Relaxed structures: Au3In

Films of Au3In were cut with (001) or (100) faces. Each has the bulk's composition, and bare surfaces. The in-plane lattice was held at the bulk's, and all atoms relaxed.

The (001) surface of Au3In (Pmmn), 10.3 Å film, relaxed in PBEsol (VASP):
16
Lattice="4.7013 0 0 0 5.9107 0 0 0 21.604" pbc="T T F"
In 0 0 6.606
Au 0 2.955 6.708
Au 2.351 1.492 7.221
Au 2.351 4.419 7.221
Au 0 1.483 9.192
Au 0 4.427 9.192
Au 2.351 0 9.789
In 2.351 2.955 9.898
In 0 0 11.706
Au 0 2.955 11.815
Au 2.351 1.472 12.412
Au 2.351 4.439 12.412
Au 0 1.464 14.383
Au 0 4.447 14.383
Au 2.351 0 14.896
In 2.351 2.955 14.998
